Relaxed structures: AlAs

One point defect at a time was put into AlAs: As-on-Al antisite; As vacancy. The perfect cell has 36 atoms. Its lattice was held, and the atoms relaxed.

A neutral As-on-Al antisite in AlAs (P63mc), 36-atom cell, relaxed in LDA (VASP):
{"group": "R3m", "cell": {"a": 11.945, "c": 19.642}, "sites": [["Al", "3a", 0, 0, 0.1106], ["Al", "3a", 0, 0, 0.4447], ["Al", "9b", 0.1091, 0.5546, 0.2768], ["Al", "9b", 0.1098, 0.5549, 0.6124], ["Al", "9b", 0.1109, 0.2219, 0.2771], ["Al", "18c", 0.0013, 0.3338, 0.1105], ["As", "3a", 0, 0, 0.3196], ["As", "3a", 0, 0, 0.6463], ["As", "3a", 0, 0, 0.778], ["As", "3a", 0, 0, 0.9857], ["As", "9b", 0.1, 0.55, 0.4886], ["As", "9b", 0.1106, 0.5553, 0.1523], ["As", "9b", 0.111, 0.5555, 0.8192], ["As", "18c", 0.0008, 0.3337, 0.3195]]}

A neutral As vacancy in AlAs (P63mc), 36-atom cell, relaxed in LDA (VASP):
{"group": "R3m", "cell": {"a": 11.945, "c": 19.642}, "sites": [["Al", "3a", 0, 0, 0.1102], ["Al", "3a", 0, 0, 0.4456], ["Al", "3a", 0, 0, 0.7519], ["Al", "9b", 0.104, 0.2079, 0.6192], ["Al", "9b", 0.1095, 0.219, 0.9397], ["Al", "9b", 0.1108, 0.2216, 0.2781], ["Al", "18c", 0.0021, 0.3352, 0.1121], ["As", "3a", 0, 0, 0.3208], ["As", "3a", 0, 0, 0.9853], ["As", "9b", 0.1073, 0.2147, 0.813], ["As", "9b", 0.1097, 0.2193, 0.4919], ["As", "9b", 0.1105, 0.2211, 0.1533], ["As", "18c", 0, 0.3335, 0.9865]]}
